Relaxed structures: IrNiO4

Films of IrNiO4 with (001) faces were cut to different thicknesses. Each has the bulk's composition, and bare surfaces. Indices refer to the conventional cell of the ordered crystal (P2/c). The in-plane lattice was held at the bulk's, and all atoms relaxed.

IrNiO4 (P2/c), spin-polarized, relaxed in PBEsol (doubtful):
{"group": "P2/c", "cell": {"a": 4.279, "b": 5.385, "c": 4.98, "beta": 90.96}, "sites": [["Ir", "2f", 0.5, 0.3455, 0.75], ["Ni", "2e", 0, 0.1408, 0.25], ["O", "4g", 0.2391, 0.1039, 0.5817], ["O", "4g", 0.2546, 0.387, 0.079]]}

The (001) surface of IrNiO4 (P2/c), 5.0 Å film, spin-polarized, relaxed in r2SCAN:
12
Lattice="5.4851 0 0 0 4.3716 0 0 0 17.1924" pbc="T T F"
O 3.041 0.931 6.588
O 0.291 1.234 6.577
Ni 4.561 0.077 7.433
Ir 1.758 1.945 7.35
O 0.763 3.411 7.995
O 3.408 3.018 8.068
O 2.078 1.268 9.124
O 4.722 0.876 9.197
Ir 3.727 2.342 9.842
Ni 0.924 4.21 9.76
O 5.194 3.052 10.615
O 2.444 3.355 10.605

The (001) surface of IrNiO4 (P2/c), 5.0 Å film, spin-polarized, relaxed in PBEsol (doubtful):
12
Lattice="5.3849 0 0 0 4.2794 0 0 0 17.1924" pbc="T T F"
O 2.994 0.836 6.594
O 0.207 1.223 6.624
Ni 4.485 0.064 7.408
Ir 1.729 1.904 7.363
O 0.783 3.437 7.916
O 3.424 2.928 8.022
O 1.961 1.267 9.171
O 4.602 0.759 9.276
Ir 3.655 2.291 9.83
Ni 0.9 4.132 9.784
O 5.178 2.973 10.568
O 2.391 3.36 10.598

The (001) surface of IrNiO4 (P2/c), 7.5 Å film, spin-polarized, relaxed in r2SCAN:
18
Lattice="5.4851 0 0 0 4.3716 0 0 0 19.682" pbc="T T F"
O 0.416 1.16 6.547
O 3.164 0.956 6.569
Ir 1.844 1.945 7.338
Ni 4.64 0.031 7.4
O 0.777 3.339 8.03
O 3.454 3.063 8.116
O 2.208 1.1 9.042
O 4.924 0.963 9.061
Ir 3.685 2.122 9.841
Ni 0.844 4.308 9.841
O 2.208 3.144 10.64
O 4.924 3.281 10.621
O 3.454 1.18 11.566
O 0.777 0.904 11.652
Ir 1.844 2.298 12.344
Ni 4.64 4.213 12.282
O 0.416 3.084 13.135
O 3.164 3.288 13.113

The (001) surface of IrNiO4 (P2/c), 7.5 Å film, spin-polarized, relaxed in PBEsol (doubtful):
18
Lattice="5.3849 0 0 0 4.2794 0 0 0 19.682" pbc="T T F"
O 3.092 0.834 6.559
O 0.346 1.12 6.561
Ir 1.806 1.889 7.343
Ni 4.534 0.004 7.363
O 0.751 3.329 7.98
O 3.407 2.969 8.073
O 4.93 0.988 9.038
O 2.175 1.019 9.059
Ir 3.621 2.077 9.841
Ni 0.812 4.217 9.841
O 2.175 3.135 10.623
O 4.93 3.166 10.644
O 3.407 1.185 11.609
O 0.751 0.825 11.702
Ir 1.806 2.265 12.339
Ni 4.534 4.151 12.319
O 0.346 3.034 13.121
O 3.092 3.321 13.124

The (001) surface of IrNiO4 (P2/c), 10.0 Å film, spin-polarized, relaxed in r2SCAN:
24
Lattice="5.4851 0 0 0 4.3716 0 0 0 22.1717" pbc="T T F"
O 0.326 1.165 6.527
O 3.087 1.004 6.554
Ir 1.743 1.955 7.326
Ni 4.542 0.051 7.388
O 0.674 3.339 8.028
O 3.349 3.103 8.129
O 2.109 1.102 9.019
O 4.805 0.954 9.059
Ir 3.587 2.146 9.822
Ni 0.756 4.273 9.807
O 4.861 3.251 10.643
O 2.118 3.12 10.67
O 0.624 0.95 11.529
O 3.367 1.081 11.502
Ir 1.898 2.055 12.35
Ni 4.729 4.3 12.365
O 0.681 3.247 13.113
O 3.376 3.099 13.153
O 2.136 1.098 14.043
O 4.812 0.862 14.144
Ir 3.742 2.246 14.845
Ni 0.943 4.15 14.783
O 5.159 3.036 15.645
O 2.398 3.197 15.618

The (001) surface of IrNiO4 (P2/c), 10.0 Å film, spin-polarized, relaxed in PBEsol (doubtful):
24
Lattice="5.3849 0 0 0 4.2794 0 0 0 22.1717" pbc="T T F"
O 3.046 0.855 6.548
O 0.29 1.103 6.559
Ir 1.743 1.878 7.343
Ni 4.468 0.003 7.371
O 0.678 3.309 8.005
O 3.329 2.988 8.095
O 2.116 0.982 9.033
O 4.858 0.978 9.034
Ir 3.54 2.065 9.834
Ni 0.746 4.163 9.814
O 2.067 3.073 10.644
O 4.833 3.172 10.664
O 0.552 0.941 11.508
O 3.318 1.04 11.528
Ir 1.844 2.047 12.337
Ni 4.639 4.229 12.357
O 0.527 3.135 13.138
O 3.269 3.131 13.139
O 2.055 1.124 14.077
O 4.707 0.803 14.166
Ir 3.642 2.234 14.828
Ni 0.917 4.11 14.8
O 5.095 3.009 15.612
O 2.339 3.258 15.624
